Computed properties of LuAgCu2F8 (I-4)

LuAgCu2F8 was built from YAgCu2F8 (I-4) by replacing Y by Lu.

We optimised the atoms and lattice with plane-wave PBEsol in our DFT code, keeping the symmetry. We then ran the hybrid HSE06 (VASP) and r2SCAN+SOC (VASP) on the result.

Computing times, on virtual CPUs of a shared AMD EPYC server
Method | k-points | One run
PBEsol (our DFT code) | 6×6×6 | 2 min on 2 CPUs
r2SCAN (our DFT code) | 6×6×6 | 81 s on 4 CPUs
MS-B86bl (VASP) | 6×6×6 | not given
r2SCAN+SOC (VASP) | 6×6×6 | not given
HSE06 (VASP) | 3×3×3 | not given
r2SCANh (our DFT code) | 3×3×3 | 67 s on 12 CPUs
One run is the wall time to compute the 12-atom cell from scratch, at fixed geometry with those k-points, plus any analysis of its bands, orbitals and charges, which differs between methods. Semilocal runs correct the energies, forces and stresses of r2SCANh (our DFT code) for a coarse k-mesh, and a single run's time leaves them out.

Bulk LuAgCu2F8 was computed with parallel spins. At its relaxed geometry under PBEsol, the lower of two antiparallel starts ends within 15 meV per magnetic atom, so the true order is left open.

The crystal is tetragonal (I-4). Its primitive cell in extended XYZ format, in Å:
12
Lattice="-2.718 2.718 5.1543 2.718 -2.718 5.1543 2.718 2.718 -5.1543" pbc="T T T"
F 1.634 -0.707 4.464
F 2.011 1.084 0.69
F 1.084 3.425 -0.69
F 0.707 1.634 5.844
F 1.525 1.738 3.145
F -0.98 1.193 2.01
F -1.525 3.698 3.145
F 0.98 4.243 2.01
Cu 0 0 5.154
Cu 0 2.718 2.577
Lu 2.718 0 2.577
Ag 0 0 0

Lu has 8 F at 2.18 to 2.29 Å; Cu has 4 F at 1.90 to 1.91 Å; Ag has 8 F at 2.39 to 2.53 Å.

Band gap (eV): PBEsol gives 0.14, HSE06 gives 2.62, r2SCAN+SOC gives 0.42
Formation energy (eV/atom): PBEsol gives −2.161
Spin moment per atom (μB): PBEsol gives 0.17, HSE06 gives 0.17, r2SCAN+SOC gives 0.17
Volume per atom (Å³): PBEsol gives 12.69
Bulk modulus (GPa): PBEsol gives 84
Shear modulus (GPa): PBEsol gives 26

The PBEsol gap is so narrow that the bands may be crossed or inverted. PBEsol+DMFT in the program w2dynamics has no result, as its Monte Carlo chains kept copper's hole in too low an orbital.

At 0 K, PBEsol finds no imaginary vibration at the zone centre.